Relaxed structures: HfN

In HfN, a fraction x of the Hf atoms was replaced by In. Every composition used one cell of 8 atoms with 4 of these sites, and the atoms and the lattice relaxed.

HfN (Fm-3m), relaxed in vdW-DF2 (VASP):
{"group": "Fm-3m", "cell": {"a": 4.621}, "sites": [["Hf", "4a", 0, 0, 0], ["N", "4b", 0, 0, 0.5]]}

Hf3InN4 (Pm-3m), relaxed in r2SCAN (VASP):
{"group": "Pm-3m", "cell": {"a": 4.568}, "sites": [["Hf", "3c", 0, 0.5, 0.5], ["In", "1a", 0, 0, 0], ["N", "1b", 0.5, 0.5, 0.5], ["N", "3d", 0, 0, 0.5]]}

Hf3InN4 (Pm-3m), relaxed in LDA (ABINIT):
{"group": "Pm-3m", "cell": {"a": 4.504}, "sites": [["Hf", "3c", 0, 0.5, 0.5], ["In", "1a", 0, 0, 0], ["N", "1b", 0.5, 0.5, 0.5], ["N", "3d", 0, 0, 0.5]]}

HfInN2 (P4/mmm), relaxed in r2SCAN (VASP):
{"group": "P4/mmm", "cell": {"a": 3.252, "c": 4.677}, "sites": [["Hf", "1d", 0.5, 0.5, 0.5], ["In", "1a", 0, 0, 0], ["N", "1b", 0, 0, 0.5], ["N", "1c", 0.5, 0.5, 0]]}

HfInN2 (P4/mmm), relaxed in PBEsol (VASP):
{"group": "P4/mmm", "cell": {"a": 3.233, "c": 4.677}, "sites": [["Hf", "1d", 0.5, 0.5, 0.5], ["In", "1a", 0, 0, 0], ["N", "1b", 0, 0, 0.5], ["N", "1c", 0.5, 0.5, 0]]}

HfInN2 (P4/mmm), relaxed in vdW-DF2 (VASP):
{"group": "P4/mmm", "cell": {"a": 3.343, "c": 4.85}, "sites": [["Hf", "1d", 0.5, 0.5, 0.5], ["In", "1a", 0, 0, 0], ["N", "1b", 0, 0, 0.5], ["N", "1c", 0.5, 0.5, 0]]}

HfInN2 (P4/mmm), relaxed in LDA (ABINIT):
{"group": "P4/mmm", "cell": {"a": 3.201, "c": 4.631}, "sites": [["Hf", "1d", 0.5, 0.5, 0.5], ["In", "1a", 0, 0, 0], ["N", "1b", 0, 0, 0.5], ["N", "1c", 0.5, 0.5, 0]]}

HfIn3N4 (Pm-3m), relaxed in r2SCAN (VASP):
{"group": "Pm-3m", "cell": {"a": 4.673}, "sites": [["Hf", "1b", 0.5, 0.5, 0.5], ["In", "3d", 0, 0, 0.5], ["N", "1a", 0, 0, 0], ["N", "3c", 0, 0.5, 0.5]]}

HfIn3N4 (Pm-3m), relaxed in LDA (ABINIT):
{"group": "Pm-3m", "cell": {"a": 4.611}, "sites": [["Hf", "1b", 0.5, 0.5, 0.5], ["In", "3d", 0, 0, 0.5], ["N", "1a", 0, 0, 0], ["N", "3c", 0, 0.5, 0.5]]}
